Computed properties of Pd2Pt2Al (I4/mmm)

Pd2Pt2Al was built from Pd2Au2Al (I4/mmm) by replacing Au by Pt.

r2SCAN: meta-GGA DFT (VASP), gave the structure
HSE06: hybrid DFT (VASP), at the r2SCAN geometry
WC+SOC: all-electron DFT with the Wu-Cohen GGA (FLEUR), at the r2SCAN geometry
PET-OMat-S: machine-learned potential, relaxed for itself

Computing times, on virtual CPUs of a shared Intel Xeon server
Method | k-points | One run
r2SCAN (VASP) | 13×13×13 | not given
WC+SOC (FLEUR) | 13×13×13 | 26 min on 4 CPUs
SCAN (VASP) | 13×13×13 | not given
SCAN+rVV10 (VASP) | 13×13×13 | not given
HSE06 (VASP) | 10×10×10 | not given
HSE03 (VASP) | 10×10×10 | not given
PET-OMat-S | n/a | under 1 s on 1 CPU
PBEsol+DMFT (w2dynamics) | 12×12×12 | not given
One run is the wall time to compute the 5-atom cell from scratch, at fixed geometry with those k-points, plus any analysis of its bands, orbitals and charges, which differs between methods. HSE06 (VASP) takes its exact exchange from every second k-point along each axis. HSE03 (VASP) takes its exact exchange from every second k-point along each axis. DMFT's k-points and times are for primitive cells, which can have fewer atoms, and one run covers its bands and all the iterations of its loop.

HSE06 tends to make a metal's bands too wide and its moments too large, so a GGA is often nearer to measurement. The density of states is a broadened average over interpolated bands, and can be 20% or more from the value at the Fermi level itself.

The crystal is tetragonal (I4/mmm). Its primitive cell in POSCAR format:
Pd2Pt2Al
1.0
0 -2.8324 0
-2.8324 0 0
1.4162 -1.4162 -9.1662
Al Pd Pt
1 2 2
Direct
0 0 0
0.4134 0.5866 0.1731
0.5866 0.4134 0.8269
0.1973 0.8027 0.6053
0.8027 0.1973 0.3947

Property | Method and value
Formation energy (eV/atom) | r2SCAN gives −0.462, PET-OMat-S gives −0.466
Volume per atom (Å³) | r2SCAN gives 14.71, PET-OMat-S gives 15.00
Bulk modulus (GPa) | PET-OMat-S gives 189
Density of states at E_F (states/eV per atom) | r2SCAN gives 0.90, HSE06 gives 0.41, WC+SOC gives 0.80

It has no band gap in r2SCAN, and the states at the Fermi level are mainly Pt d. It has none in HSE06 or HSE03 either. The force field EAM has no result, as it relaxes the parent to another structure. Dynamical mean-field theory (PBEsol+DMFT in w2dynamics; U = 5.1 eV and J = 0.7 eV on Pd d) describes the paramagnet at 600 K. Such results depend on U and J. The paramagnet is a Fermi liquid. It has a mass enhancement of 1.0 and no large unscreened d moment.

At 0 K, PET-OMat-S finds no imaginary vibration in a supercell of 80 atoms.